Relaxed structures: WRh7

One point defect at a time was put into WRh7: Rh-on-W antisite; B interstitial. The perfect cell has 32 atoms. Its lattice was held, and the atoms relaxed.

A neutral Rh-on-W antisite in WRh7 (Fm-3m), 32-atom cell, relaxed in r2SCAN (VASP):
{"group": "Pm-3m", "cell": {"a": 7.646}, "sites": [["Rh", "1a", 0, 0, 0], ["Rh", "1b", 0.5, 0.5, 0.5], ["Rh", "3d", 0, 0, 0.5], ["Rh", "12i", 0, 0.2521, 0.2521], ["Rh", "12j", 0.2505, 0.2505, 0.5], ["W", "3c", 0, 0.5, 0.5]]}

A neutral Rh-on-W antisite in WRh7 (Fm-3m), 32-atom cell, relaxed in PBEsol (GPAW):
{"group": "Pm-3m", "cell": {"a": 7.617}, "sites": [["Rh", "1a", 0, 0, 0], ["Rh", "1b", 0.5, 0.5, 0.5], ["Rh", "3d", 0, 0, 0.5], ["Rh", "12i", 0, 0.2518, 0.2518], ["Rh", "12j", 0.2504, 0.2504, 0.5], ["W", "3c", 0, 0.5, 0.5]]}

A neutral B interstitial in WRh7 (Fm-3m), 32-atom cell, relaxed in r2SCAN (VASP):
{"group": "P-43m", "cell": {"a": 7.646}, "sites": [["B", "1b", 0.5, 0.5, 0.5], ["Rh", "4e", 0.2467, 0.2467, 0.2467], ["Rh", "6f", 0, 0, 0.2495], ["Rh", "6g", 0.2361, 0.5, 0.5], ["Rh", "12h", 0, 0.2476, 0.5], ["W", "4e", 0.2483, 0.2483, 0.7517]]}

A neutral B interstitial in WRh7 (Fm-3m), 32-atom cell, relaxed in PBEsol (GPAW):
{"group": "P-43m", "cell": {"a": 7.617}, "sites": [["B", "1b", 0.5, 0.5, 0.5], ["Rh", "4e", 0.247, 0.247, 0.247], ["Rh", "6f", 0, 0, 0.2494], ["Rh", "6g", 0.2355, 0.5, 0.5], ["Rh", "12h", 0, 0.2474, 0.5], ["W", "4e", 0.2485, 0.2485, 0.7515]]}
